Trigonal MoRuIrO6 from first principles

This crystal was modelled from MoRuIrO6 (P3m1; itself made from RuO2 by substitution) by rearranging the Mo and Ru atoms into a pattern of space group P-3m1.

VASP relaxed the cell in r2SCAN, with PBE PAW potentials (O, Mo_sv, Ru_pv, Ir), a 520 eV cutoff, Gaussian smearing of 0.1 eV. A copy was also relaxed with PBEsol (VASP).

Computing times, on virtual CPUs of a shared AMD EPYC server
Method | k-points | One run
r2SCAN (VASP) | 10×10×2 | not given
r2SCAN (GPAW) | 10×10×2 | 25 min on 8 CPUs
PBEsol (VASP) | 10×10×2 | not given
HSE06 (VASP) | 6×6×1 | not given
PBEsol+DMFT (w2dynamics) | 12×12×2 | not given
One run is the wall time to compute the 18-atom cell from scratch, at fixed geometry with those k-points, plus any analysis of its bands, orbitals and charges, which differs between methods. DMFT's k-points and times are for primitive cells, which can have fewer atoms, and one run covers its bands and all the iterations of its loop.

Bulk MoRuIrO6 (P-3m1 order with 33% unlike pairs) was computed with parallel spins. At its relaxed geometry under PBEsol, one antiparallel start ends about 15 meV per magnetic atom lower, so the moment, gap and stability given are not the ground state's.

The crystal is trigonal (P-3m1). Its primitive cell in fractional coordinates:
a, b, c = 3.488, 3.488, 16.648 Å; α, β, γ = 90°, 90°, 120°
O 0 0 0.3757
O 0 0 0.8764
O 0.6667 0.3333 0.4607
O 0.6667 0.3333 0.9601
O 0.6667 0.3333 0.2048
O 0.6667 0.3333 0.7095
O 0.3333 0.6667 0.2905
O 0.3333 0.6667 0.7952
O 0.3333 0.6667 0.0399
O 0.3333 0.6667 0.5393
O 0 0 0.1236
O 0 0 0.6243
Mo 0.6667 0.3333 0.3314
Mo 0.3333 0.6667 0.6686
Ru 0.6667 0.3333 0.8358
Ru 0.3333 0.6667 0.1642
Ir 0 0 0
Ir 0 0 0.5

At 0 K, the machine-learned potential MACE-MPA-0 finds no imaginary vibration in a supercell of 72 atoms. In r2SCAN another ordering, of space group P-3m1, lies 4 meV/atom lower.

Property | r2SCAN | PBEsol
Formation energy (eV/atom) | −1.178 | −1.069
Spin moment per atom (μB) | 0.22 | 0.21
Volume per atom (Å³) | 9.75 | 9.57

It has no band gap in r2SCAN, and the states at the Fermi level are mainly Ir d and Ru d. Dynamical mean-field theory (PBEsol+DMFT in w2dynamics; U = 3.7 eV and J = 0.53 eV on Mo d; U = 4.8 eV and J = 0.62 eV on Ru d; a static U of 8 eV on O p) describes the paramagnet at 600 K. Such results depend on U and J, and some true Mott insulators stay metals. The paramagnet is a metal whose carriers scatter off the localised d electrons of Mo, so no mass enhancement is given. It has unscreened d moments of up to 1.8 μB.